Relaxed structures: ScSbSe2Te

Biaxial strain was applied to a sheet of ScSbSe2Te in its plane. Positive strain is tensile. Only the atoms relaxed in the strained cells.

A sheet of ScSbSe2Te, relaxed in LDA (GPAW):
5
Lattice="3.9394 0 0 -1.9697 3.4116 0 0 0 19.8062" pbc="T T F"
Te 0 0 6.575
Sc 0 2.274 8.167
Se 1.97 1.137 9.785
Sb 0 0 11.719
Se 0 2.274 13.238

A sheet of ScSbSe2Te, +0.5% biaxial strain in its plane, relaxed in LDA (GPAW):
5
Lattice="3.9594 0 0 -1.9797 3.4289 0 0 0 19.8062" pbc="T T F"
Te 0 0 6.592
Sc 0 2.286 8.174
Se 1.98 1.143 9.785
Sb 0 0 11.713
Se 0 2.286 13.221

A sheet of ScSbSe2Te, +1% biaxial strain in its plane, relaxed in LDA (GPAW):
5
Lattice="3.9791 0 0 -1.9895 3.446 0 0 0 19.8062" pbc="T T F"
Te 0 0 6.609
Sc 0 2.297 8.18
Se 1.99 1.149 9.784
Sb 0 0 11.707
Se 0 2.297 13.205

A sheet of ScSbSe2Te, +2% biaxial strain in its plane, relaxed in LDA (GPAW):
5
Lattice="4.0185 0 0 -2.0092 3.4801 0 0 0 19.8062" pbc="T T F"
Te 0 0 6.644
Sc 0 2.32 8.193
Se 2.009 1.16 9.783
Sb 0 0 11.694
Se 0 2.32 13.171
